Relaxed structures: Ca2Zn3Ga4Si

In Ca2Zn3Ga4Si, one Ga atom in 12 (site 3 of 3) was replaced by Al, Cd or Sn. All runs used one cell of 30 atoms, in which the atoms and the lattice relaxed.

Ca2Zn3Ga4Si (C222), relaxed in r2SCAN:
{"group": "C222", "cell": {"a": 5.816, "b": 5.821, "c": 10.995}, "sites": [["Ca", "4k", 0.25, 0.25, 0.7496], ["Ga", "2c", 0, 0.5, 0.5], ["Ga", "2d", 0, 0, 0.5], ["Ga", "4k", 0.25, 0.25, 0.1382], ["Si", "2b", 0, 0.5, 0], ["Zn", "2a", 0, 0, 0], ["Zn", "4k", 0.25, 0.25, 0.3604]]}

Ca2Zn3Ga4Si (C222), relaxed in PBEsol:
{"group": "C222", "cell": {"a": 5.77, "b": 5.779, "c": 10.959}, "sites": [["Ca", "4k", 0.25, 0.25, 0.7505], ["Ga", "2c", 0, 0.5, 0.5], ["Ga", "2d", 0, 0, 0.5], ["Ga", "4k", 0.25, 0.25, 0.1389], ["Si", "2b", 0, 0.5, 0], ["Zn", "2a", 0, 0, 0], ["Zn", "4k", 0.25, 0.25, 0.36]]}

Ca2Zn3Ga4Si (C222), relaxed in HSE06:
{"group": "C222", "cell": {"a": 5.856, "b": 5.868, "c": 11.134}, "sites": [["Ca", "4k", 0.25, 0.25, 0.7507], ["Ga", "2c", 0, 0.5, 0.5], ["Ga", "2d", 0, 0, 0.5], ["Ga", "4k", 0.25, 0.25, 0.1375], ["Si", "2b", 0, 0.5, 0], ["Zn", "2a", 0, 0, 0], ["Zn", "4k", 0.25, 0.25, 0.3592]]}

Al substituting for Ga (site 3 of 3) in Ca2Zn3Ga4Si (C222), 1 in 12, relaxed in r2SCAN:
30
Lattice="4.1196 4.1229 0 -8.2358 4.1195 0 0 0 10.9985" pbc="T T T"
Si -2.087 2.061 0.015
Zn 0.004 4.16 0.01
Si -6.147 6.18 0.015
Si -2.058 6.182 -0.001
Zn -4.119 8.204 0.01
Ga -6.172 4.11 1.521
Ga -2.063 4.131 1.521
Ga 2.06 4.122 1.532
Ca 0.001 2.061 2.74
Ca -4.11 2.058 2.754
Ca -4.124 6.183 2.754
Zn -6.176 4.116 3.963
Zn -2.059 4.125 3.963
Zn 2.06 4.122 3.971
Ga 0.002 0.011 5.499
Ga -2.047 2.063 5.494
Ga 2.048 2.059 5.494
Ga -4.117 4.121 5.495
Ga -0.001 4.111 5.499
Ga -2.058 6.182 5.493
Zn -4.114 2.058 7.019
Zn -4.12 6.184 7.019
Zn 0.001 2.061 7.061
Ca -6.169 4.112 8.228
Ca -2.066 4.129 8.228
Ca 2.06 4.122 8.224
Al 0.001 2.061 9.535
Ga -4.109 6.179 9.465
Ga -0.006 6.185 9.465
Zn -4.117 4.121 10.991

Al substituting for Ga (site 3 of 3) in Ca2Zn3Ga4Si (C222), 1 in 12, relaxed in PBEsol:
30
Lattice="4.087 4.0941 0 -8.1654 4.0855 0 0 0 10.9791" pbc="T T T"
Si -2.07 2.046 0.017
Zn 0.005 4.127 0.011
Si -6.093 6.131 0.017
Si -2.038 6.135 0
Zn -4.08 8.143 0.011
Ga -6.118 4.077 1.527
Ga -2.044 4.1 1.527
Ga 2.045 4.093 1.537
Ca -4.075 2.041 2.741
Ca 0.001 2.046 2.728
Ca -4.088 6.136 2.741
Zn -6.122 4.083 3.951
Zn -2.04 4.094 3.951
Zn 2.045 4.093 3.958
Ga 0.001 0.009 5.49
Ga -2.031 2.046 5.483
Ga 2.033 2.045 5.483
Ga -4.081 4.088 5.487
Ga 0.001 4.082 5.49
Ga -2.038 6.135 5.483
Zn -4.079 2.041 7.014
Zn 0.001 2.046 7.05
Zn -4.083 6.136 7.014
Ca -6.116 4.08 8.221
Ca -2.046 4.097 8.221
Ca 2.045 4.093 8.217
Ga -4.072 6.132 9.441
Ga -0.003 6.139 9.441
Al 0.001 2.046 9.507
Zn -4.081 4.088 10.97

Al substituting for Ga (site 3 of 3) in Ca2Zn3Ga4Si (C222), 1 in 12, relaxed in HSE06:
30
Lattice="4.1474 4.1523 0 -8.2851 4.1425 0 0 0 11.143" pbc="T T T"
Si -2.087 2.072 0.014
Zn 0.006 4.182 0.01
Si -6.195 6.219 0.014
Zn -4.141 8.261 0.01
Ga -6.208 4.135 1.535
Ga -2.073 4.156 1.535
Ga 2.075 4.151 1.547
Ca -4.135 2.07 2.779
Ca 0.002 2.074 2.769
Ca -4.147 6.222 2.779
Zn -6.212 4.139 4.001
Zn -2.07 4.153 4.001
Zn 2.075 4.151 4.011
Ga 0.003 0.009 5.571
Ga -2.06 2.076 5.566
Ga 2.063 2.073 5.566
Ga -4.141 4.146 5.568
Ga 0 4.14 5.571
Ga -2.067 6.222 5.568
Zn -4.138 2.07 7.128
Zn -4.143 6.222 7.128
Zn 0.002 2.074 7.161
Ca -6.208 4.136 8.348
Ca -2.074 4.155 8.348
Ca 2.075 4.151 8.343
Ga -4.146 2.073 9.599
Ga -4.136 6.219 9.599
Al 0.002 2.074 9.657
Zn -4.141 4.146 11.135
Si -2.067 6.222 11.141

Cd substituting for Ga (site 3 of 3) in Ca2Zn3Ga4Si (C222), 1 in 12, relaxed in r2SCAN:
30
Lattice="4.1398 4.1046 0 -8.276 4.101 0 0 0 11.1155" pbc="T T T"
Si -2.165 2.059 0.06
Zn -0.006 4.202 0.103
Si -6.11 6.146 0.06
Zn -4.129 8.107 0.103
Ga -6.178 4.08 1.551
Ga -2.097 4.125 1.551
Ga 2.071 4.104 1.571
Ca 0.001 2.052 2.77
Ca 0.018 6.145 2.809
Ca -4.153 6.164 2.809
Zn -6.192 4.088 4.003
Zn -2.083 4.116 4.003
Zn 2.071 4.104 4.008
Ga -2.079 2.057 5.531
Ga -0.008 4.109 5.52
Ga -6.196 6.147 5.531
Ga -4.127 8.2 5.52
Ga -4.137 4.102 5.557
Ga -2.067 6.154 5.564
Zn 0.001 2.052 7.045
Zn 0.003 6.148 7.095
Zn -4.138 6.161 7.095
Ca 2.071 4.104 8.239
Ca -6.188 4.108 8.289
Ca -2.087 4.096 8.289
Cd 0.001 2.052 9.605
Ga -0.012 6.124 9.565
Ga -4.123 6.185 9.565
Zn -4.137 4.102 11.097
Si -2.067 6.154 11.107

Cd substituting for Ga (site 3 of 3) in Ca2Zn3Ga4Si (C222), 1 in 12, relaxed in PBEsol:
30
Lattice="4.1031 4.0743 0 -8.2015 4.0695 0 0 0 11.0839" pbc="T T T"
Si -2.137 2.042 0.058
Zn -0.008 4.16 0.099
Si -6.063 6.1 0.058
Zn -4.089 8.056 0.099
Ga -6.119 4.049 1.557
Ga -2.08 4.093 1.557
Ga 2.052 4.073 1.574
Ca 0.001 2.036 2.755
Ca -4.115 6.12 2.79
Ca 0.018 6.096 2.79
Zn -6.136 4.058 3.987
Zn -2.064 4.085 3.987
Zn 2.052 4.073 3.992
Ga -2.061 2.041 5.517
Ga -4.1 4.071 5.543
Ga -0.007 4.079 5.506
Ga -6.139 6.101 5.517
Ga -2.048 6.108 5.547
Ga -4.089 8.137 5.506
Zn 0.001 2.036 7.033
Zn -4.099 6.115 7.082
Zn 0.003 6.101 7.082
Ca 2.052 4.073 8.222
Ca -6.131 4.075 8.273
Ca -2.069 4.067 8.273
Ga -4.087 6.138 9.531
Ga -0.01 6.079 9.531
Cd 0.001 2.036 9.571
Zn -4.1 4.071 11.064
Si -2.048 6.108 11.077

Cd substituting for Ga (site 3 of 3) in Ca2Zn3Ga4Si (C222), 1 in 12, relaxed in HSE06:
30
Lattice="4.1641 4.1283 0 -8.33 4.1302 0 0 0 11.2739" pbc="T T T"
Si -2.168 2.072 0.062
Zn -0.012 4.21 0.106
Si -6.163 6.187 0.062
Zn -4.155 8.177 0.106
Ga -6.215 4.108 1.571
Ga 2.082 4.129 1.585
Ga -2.116 4.152 1.571
Ca 0 2.064 2.807
Ca -4.182 6.207 2.842
Ca 0.016 6.181 2.842
Zn -6.232 4.117 4.049
Zn -2.099 4.143 4.049
Zn 2.082 4.129 4.046
Ga -2.095 2.068 5.607
Ga -4.165 4.13 5.639
Ga -0.008 4.135 5.597
Ga -6.236 6.192 5.607
Ga -2.083 6.194 5.642
Ga -4.159 8.253 5.597
Zn 0 2.064 7.156
Zn -4.166 6.203 7.212
Zn -0.001 6.184 7.212
Ca -6.225 4.137 8.413
Ca -2.106 4.122 8.413
Ca 2.082 4.129 8.356
Cd 0 2.064 9.733
Ga -4.154 6.236 9.714
Ga -0.013 6.151 9.714
Zn -4.165 4.13 11.253
Si -2.083 6.194 11.27

Sn substituting for Ga (site 3 of 3) in Ca2Zn3Ga4Si (C222), 1 in 12, relaxed in r2SCAN:
30
Lattice="4.2241 4.1101 0 -8.457 4.1189 0 0 0 10.9799" pbc="T T T"
Si -2.31 2.069 0.041
Zn -4.23 4.116 0.017
Si -6.15 6.163 0.041
Zn -0.034 4.266 0.124
Zn -4.202 8.076 0.124
Ga -6.311 4.099 1.526
Ga -2.149 4.133 1.526
Ga 2.111 4.112 1.523
Ca -0.001 2.057 2.726
Ca -4.225 6.177 2.805
Ca -0.011 6.165 2.805
Zn -6.335 4.119 3.974
Zn -2.125 4.113 3.974
Zn 2.111 4.112 3.963
Ga -0.002 4.132 5.434
Ga -4.233 8.21 5.434
Ga -2.142 2.054 5.503
Ga -4.23 4.116 5.467
Ga -6.318 6.178 5.503
Ga -2.118 6.171 5.513
Zn -0.001 2.057 6.906
Zn -4.224 6.18 6.994
Zn -0.012 6.162 6.994
Ca 2.111 4.112 8.14
Ca -6.317 4.104 8.174
Ca -2.143 4.128 8.174
Ga -4.269 2.087 9.427
Ga -4.191 6.145 9.427
Sn -0.001 2.057 9.541
Si -2.118 6.171 10.941

Sn substituting for Ga (site 3 of 3) in Ca2Zn3Ga4Si (C222), 1 in 12, relaxed in PBEsol:
30
Lattice="4.2036 4.0713 0 -8.4108 4.0749 0 0 0 10.9449" pbc="T T T"
Si -2.298 2.05 0.038
Zn -4.206 4.074 0.018
Si -6.114 6.098 0.038
Zn -0.033 4.219 0.13
Zn -4.175 8 0.13
Ga -6.273 4.054 1.53
Ga -2.139 4.093 1.53
Ga 2.101 4.072 1.525
Ca -0.001 2.036 2.709
Ca -4.201 6.116 2.788
Ca -0.007 6.103 2.788
Zn 2.101 4.072 3.947
Zn -6.299 4.077 3.957
Zn -2.113 4.07 3.957
Ga -4.206 4.074 5.444
Ga -0.002 4.086 5.408
Ga -4.206 8.132 5.408
Ga -2.126 2.033 5.493
Ga -6.286 6.114 5.493
Ga -2.104 6.109 5.5
Zn -0.001 2.036 6.898
Zn -4.199 6.121 6.972
Zn -0.01 6.098 6.972
Ca 2.101 4.072 8.125
Ca -6.279 4.063 8.154
Ca -2.133 4.085 8.154
Ga -4.246 2.06 9.386
Ga -4.166 6.088 9.386
Sn -0.001 2.036 9.507
Si -2.104 6.109 10.902

Sn substituting for Ga (site 3 of 3) in Ca2Zn3Ga4Si (C222), 1 in 12, relaxed in HSE06:
30
Lattice="4.2673 4.1286 0 -8.5347 4.1286 0 0 0 11.1248" pbc="T T T"
Si -2.308 2.074 0.031
Zn -4.267 4.129 0.021
Si -6.226 6.183 0.031
Zn -0.032 4.262 0.128
Zn -4.236 8.124 0.128
Ga -6.367 4.111 1.537
Ga -2.168 4.146 1.537
Ga 2.134 4.129 1.532
Ca 0 2.064 2.764
Ca -4.26 6.198 2.836
Ca -0.007 6.187 2.836
Zn -6.392 4.132 4.013
Zn -2.143 4.125 4.013
Zn 2.134 4.129 3.999
Ga -4.267 4.129 5.537
Ga 0.001 4.148 5.5
Ga -4.269 8.238 5.5
Ga -2.161 2.059 5.585
Ga -6.373 6.198 5.585
Ga -2.134 6.193 5.594
Zn 0 2.064 7.013
Zn -4.259 6.203 7.102
Zn -0.008 6.183 7.102
Ca -6.373 4.115 8.291
Ca -2.162 4.142 8.291
Ca 2.134 4.129 8.254
Ga -4.301 2.088 9.562
Ga -4.234 6.17 9.562
Sn 0 2.064 9.66
Si -2.134 6.193 11.079
